Relaxed structures: YNi2Ga

One point defect at a time was put into YNi2Ga: Ni vacancy; Ni-on-Y antisite; C interstitial. The perfect cell has 32 atoms. Its lattice was held, and the atoms relaxed.

YNi2Ga (P63/mmc), relaxed in r2SCAN+rVV10:
{"group": "P6_3/mmc", "cell": {"a": 4.097, "c": 8.851}, "sites": [["Ga", "2a", 0, 0, 0], ["Ni", "4f", "1/3", "2/3", 0.5596], ["Y", "2c", "1/3", "2/3", 0.25]]}

A neutral Ni vacancy in YNi2Ga (P63/mmc), 32-atom cell, relaxed in r2SCAN:
{"group": "P3m1", "cell": {"a": 8.219, "c": 8.914}, "sites": [["Ga", "1b", "1/3", "2/3", 0.5086], ["Ga", "1b", "1/3", "2/3", 0.9978], ["Ga", "3d", 0.3343, 0.1671, 0.4921], ["Ga", "3d", 0.3344, 0.1672, 0.9998], ["Ni", "1a", 0, 0, 0.9537], ["Ni", "1c", "2/3", "1/3", 0.0585], ["Ni", "1c", "2/3", "1/3", 0.4334], ["Ni", "3d", 0.0004, 0.5002, 0.9385], ["Ni", "3d", 0.1664, 0.3328, 0.0578], ["Ni", "3d", 0.1681, 0.3362, 0.4441], ["Ni", "3d", 0.5004, 0.0008, 0.5589], ["Y", "1a", 0, 0, 0.2658], ["Y", "1c", "2/3", "1/3", 0.7469], ["Y", "3d", 0.0013, 0.5006, 0.2484], ["Y", "3d", 0.1663, 0.3326, 0.7517]]}

A neutral Ni vacancy in YNi2Ga (P63/mmc), 32-atom cell, relaxed in PBEsol:
{"group": "P3m1", "cell": {"a": 8.188, "c": 8.757}, "sites": [["Ga", "1b", "1/3", "2/3", 0.5098], ["Ga", "1b", "1/3", "2/3", 0.9964], ["Ga", "3d", 0.3335, 0.1667, 0.4927], ["Ga", "3d", 0.3351, 0.1675, 0.0006], ["Ni", "1a", 0, 0, 0.9528], ["Ni", "1c", "2/3", "1/3", 0.0631], ["Ni", "1c", "2/3", "1/3", 0.4306], ["Ni", "3d", 0.0006, 0.5003, 0.9345], ["Ni", "3d", 0.1664, 0.3328, 0.061], ["Ni", "3d", 0.1684, 0.3369, 0.44], ["Ni", "3d", 0.5006, 0.0012, 0.5627], ["Y", "1a", 0, 0, 0.2656], ["Y", "1c", "2/3", "1/3", 0.7472], ["Y", "3d", 0.0022, 0.5011, 0.2485], ["Y", "3d", 0.1649, 0.3297, 0.7509]]}

A neutral Ni vacancy in YNi2Ga (P63/mmc), 32-atom cell, relaxed in r2SCAN+rVV10:
{"group": "P3m1", "cell": {"a": 8.195, "c": 8.851}, "sites": [["Ga", "1b", "1/3", "2/3", 0.5092], ["Ga", "1b", "1/3", "2/3", 0.9971], ["Ga", "3d", 0.3343, 0.1671, 0.4923], ["Ga", "3d", 0.3347, 0.1674, 0.0001], ["Ni", "1a", 0, 0, 0.9532], ["Ni", "1c", "2/3", "1/3", 0.0606], ["Ni", "1c", "2/3", "1/3", 0.4318], ["Ni", "3d", 0.0004, 0.5002, 0.9369], ["Ni", "3d", 0.1664, 0.3328, 0.059], ["Ni", "3d", 0.1682, 0.3364, 0.4427], ["Ni", "3d", 0.5005, 0.0009, 0.5605], ["Y", "1a", 0, 0, 0.2658], ["Y", "1c", "2/3", "1/3", 0.747], ["Y", "3d", 0.0018, 0.5009, 0.2484], ["Y", "3d", 0.1656, 0.3312, 0.7514]]}

A neutral Ni-on-Y antisite in YNi2Ga (P63/mmc), 32-atom cell, relaxed in r2SCAN:
{"group": "P-6m2", "cell": {"a": 8.219, "c": 8.914}, "sites": [["Ga", "2h", "1/3", "2/3", 0.2458], ["Ga", "6n", 0.3378, 0.1689, 0.2469], ["Ni", "1a", 0, 0, 0], ["Ni", "2g", 0, 0, 0.2733], ["Ni", "2i", "2/3", "1/3", 0.1846], ["Ni", "6n", 0.003, 0.5015, 0.3106], ["Ni", "6n", 0.1622, 0.3243, 0.1795], ["Y", "1f", "2/3", "1/3", 0.5], ["Y", "3j", 0.0017, 0.5009, 0], ["Y", "3k", 0.1622, 0.3245, 0.5]]}

A neutral Ni-on-Y antisite in YNi2Ga (P63/mmc), 32-atom cell, relaxed in PBEsol:
{"group": "P-6m2", "cell": {"a": 8.188, "c": 8.757}, "sites": [["Ga", "2g", 0, 0, 0.2461], ["Ga", "6n", 0.0038, 0.5019, 0.2456], ["Ni", "1e", "2/3", "1/3", 0], ["Ni", "2h", "1/3", "2/3", 0.1823], ["Ni", "2i", "2/3", "1/3", 0.278], ["Ni", "6n", 0.1651, 0.3302, 0.3142], ["Ni", "6n", 0.3436, 0.1718, 0.1731], ["Y", "1d", "1/3", "2/3", 0.5], ["Y", "3j", 0.1658, 0.3316, 0], ["Y", "3k", 0.3437, 0.1718, 0.5]]}

A neutral Ni-on-Y antisite in YNi2Ga (P63/mmc), 32-atom cell, relaxed in r2SCAN+rVV10:
{"group": "P-6m2", "cell": {"a": 8.195, "c": 8.851}, "sites": [["Ga", "2h", "1/3", "2/3", 0.2459], ["Ga", "6n", 0.3378, 0.1689, 0.2466], ["Ni", "1a", 0, 0, 0], ["Ni", "2g", 0, 0, 0.2744], ["Ni", "2i", "2/3", "1/3", 0.1834], ["Ni", "6n", 0.0031, 0.5016, 0.3121], ["Ni", "6n", 0.1617, 0.3235, 0.1764], ["Y", "1f", "2/3", "1/3", 0.5], ["Y", "3j", 0.0016, 0.5008, 0], ["Y", "3k", 0.162, 0.324, 0.5]]}

A neutral C interstitial in YNi2Ga (P63/mmc), 32-atom cell, relaxed in r2SCAN:
{"group": "P-6m2", "cell": {"a": 8.219, "c": 8.914}, "sites": [["C", "1a", 0, 0, 0], ["Ga", "2i", "2/3", "1/3", 0.2535], ["Ga", "6n", 0.1671, 0.3342, 0.2568], ["Ni", "2g", 0, 0, 0.1947], ["Ni", "2h", "1/3", "2/3", 0.312], ["Ni", "6n", 0.0009, 0.5005, 0.1933], ["Ni", "6n", 0.3328, 0.1664, 0.3114], ["Y", "1b", 0, 0, 0.5], ["Y", "1c", "1/3", "2/3", 0], ["Y", "3j", 0.3448, 0.1724, 0], ["Y", "3k", 0.5009, 0.0017, 0.5]]}

A neutral C interstitial in YNi2Ga (P63/mmc), 32-atom cell, relaxed in PBEsol:
{"group": "P-6m2", "cell": {"a": 8.188, "c": 8.757}, "sites": [["C", "1a", 0, 0, 0], ["Ga", "2i", "2/3", "1/3", 0.2533], ["Ga", "6n", 0.1676, 0.3351, 0.2561], ["Ni", "2g", 0, 0, 0.1982], ["Ni", "2h", "1/3", "2/3", 0.3167], ["Ni", "6n", 0.0007, 0.5003, 0.1893], ["Ni", "6n", 0.3331, 0.1666, 0.3154], ["Y", "1b", 0, 0, 0.5], ["Y", "1c", "1/3", "2/3", 0], ["Y", "3j", 0.343, 0.1715, 0], ["Y", "3k", 0.501, 0.0019, 0.5]]}

A neutral C interstitial in YNi2Ga (P63/mmc), 32-atom cell, relaxed in r2SCAN+rVV10:
{"group": "P-6m2", "cell": {"a": 8.195, "c": 8.851}, "sites": [["C", "1a", 0, 0, 0], ["Ga", "2i", "2/3", "1/3", 0.2537], ["Ga", "6n", 0.1673, 0.3345, 0.2565], ["Ni", "2g", 0, 0, 0.1956], ["Ni", "2h", "1/3", "2/3", 0.3141], ["Ni", "6n", 0.0009, 0.5004, 0.1917], ["Ni", "6n", 0.3328, 0.1664, 0.3128], ["Y", "1b", 0, 0, 0.5], ["Y", "1c", "1/3", "2/3", 0], ["Y", "3j", 0.345, 0.1725, 0], ["Y", "3k", 0.5009, 0.0019, 0.5]]}
